Relaxed structures: TiTaRu6

One point defect at a time was put into TiTaRu6: Ta-on-Ru antisite (next to 8 Ru and 4 Ti); Ru vacancy (next to 8 Ru, 2 Ta and 2 Ti). The perfect cell has 32 atoms. Its lattice was held, and the atoms relaxed.

A neutral Ta-on-Ru antisite (next to 8 Ru and 4 Ti) in TiTaRu6 (P4/mmm), 32-atom cell, relaxed in r2SCAN:
{"group": "I4/mmm", "cell": {"a": 7.672, "c": 15.548}, "sites": [["Ru", "2b", 0, 0, 0.5], ["Ru", "4c", 0, 0.5, 0], ["Ru", "8f", 0.25, 0.25, 0.25], ["Ru", "16n", 0, 0.248, 0.3733], ["Ru", "16n", 0, 0.2554, 0.1208], ["Ta", "2a", 0, 0, 0], ["Ta", "4d", 0, 0.5, 0.25], ["Ta", "4e", 0, 0, 0.2425], ["Ti", "8h", 0.2314, 0.2314, 0.5]]}

A neutral Ta-on-Ru antisite (next to 8 Ru and 4 Ti) in TiTaRu6 (P4/mmm), 32-atom cell, relaxed in PBEsol:
{"group": "I4/mmm", "cell": {"a": 7.639, "c": 15.456}, "sites": [["Ru", "2b", 0, 0, 0.5], ["Ru", "4c", 0, 0.5, 0], ["Ru", "8f", 0.25, 0.25, 0.25], ["Ru", "16n", 0, 0.2487, 0.3736], ["Ru", "16n", 0, 0.255, 0.1211], ["Ta", "2a", 0, 0, 0], ["Ta", "4d", 0, 0.5, 0.25], ["Ta", "4e", 0, 0, 0.2439], ["Ti", "8h", 0.2322, 0.2322, 0.5]]}

A neutral Ru vacancy (next to 8 Ru, 2 Ta and 2 Ti) in TiTaRu6 (P4/mmm), 32-atom cell, relaxed in r2SCAN:
{"group": "Imm2", "cell": {"a": 7.672, "b": 7.672, "c": 15.548}, "sites": [["Ru", "2a", 0, 0, 0.1236], ["Ru", "2a", 0, 0, 0.3759], ["Ru", "2a", 0, 0, 0.6241], ["Ru", "2a", 0, 0, 0.8767], ["Ru", "2b", 0, 0.5, 0.1215], ["Ru", "2b", 0, 0.5, 0.3775], ["Ru", "2b", 0, 0.5, 0.6252], ["Ru", "4c", 0.2366, 0, 0.4997], ["Ru", "4c", 0.241, 0, 0.0009], ["Ru", "4d", 0, 0.2411, 0.7507], ["Ru", "4d", 0, 0.2426, 0.2494], ["Ru", "8e", 0.2434, 0.2479, 0.123], ["Ru", "8e", 0.2455, 0.251, 0.3772], ["Ta", "4c", 0.2355, 0.5, 0.7528], ["Ta", "4c", 0.2416, 0.5, 0.2493], ["Ti", "4d", 0, 0.2606, 0.5057], ["Ti", "4d", 0, 0.2704, 0.9905]]}

A neutral Ru vacancy (next to 8 Ru, 2 Ta and 2 Ti) in TiTaRu6 (P4/mmm), 32-atom cell, relaxed in PBEsol:
{"group": "Imm2", "cell": {"a": 7.639, "b": 7.639, "c": 15.456}, "sites": [["Ru", "2a", 0, 0, 0.1238], ["Ru", "2a", 0, 0, 0.3756], ["Ru", "2a", 0, 0, 0.6238], ["Ru", "2a", 0, 0, 0.877], ["Ru", "2b", 0, 0.5, 0.1216], ["Ru", "2b", 0, 0.5, 0.3776], ["Ru", "2b", 0, 0.5, 0.6242], ["Ru", "4c", 0.2377, 0, 0.4998], ["Ru", "4c", 0.242, 0, 0.001], ["Ru", "4d", 0, 0.2411, 0.7505], ["Ru", "4d", 0, 0.243, 0.2495], ["Ru", "8e", 0.2447, 0.2472, 0.123], ["Ru", "8e", 0.2466, 0.2518, 0.3772], ["Ta", "4c", 0.235, 0.5, 0.7536], ["Ta", "4c", 0.2422, 0.5, 0.2491], ["Ti", "4d", 0, 0.2576, 0.5037], ["Ti", "4d", 0, 0.2699, 0.9921]]}
